Relaxed structures: TiSiO4

In TiSiO4, every Si atom was replaced by Sn or Hf. Each began in the structure of TiSiO4, and the atoms and the lattice relaxed within its symmetry.

TiSnO4 (Pmma), unstable to distortion according to a learned potential, relaxed in PBE (VASP):
{"group": "Pmma", "cell": {"a": 6.094, "b": 6.119, "c": 8.718}, "sites": [["O", "2b", 0, 0.5, 0], ["O", "2c", 0, 0, 0.5], ["O", "4k", 0.25, 0.242, 0.735], ["Sn", "2f", 0.25, 0.5, 0.8653], ["Ti", "2e", 0.25, 0, 0.6161]]}

TiHfO4 (Pmma), relaxed in PBE (VASP):
{"group": "Pmma", "cell": {"a": 6.133, "b": 6.165, "c": 8.704}, "sites": [["Hf", "2f", 0.25, 0.5, 0.8641], ["O", "2b", 0, 0.5, 0], ["O", "2c", 0, 0, 0.5], ["O", "4k", 0.25, 0.2397, 0.7364], ["Ti", "2e", 0.25, 0, 0.6152]]}
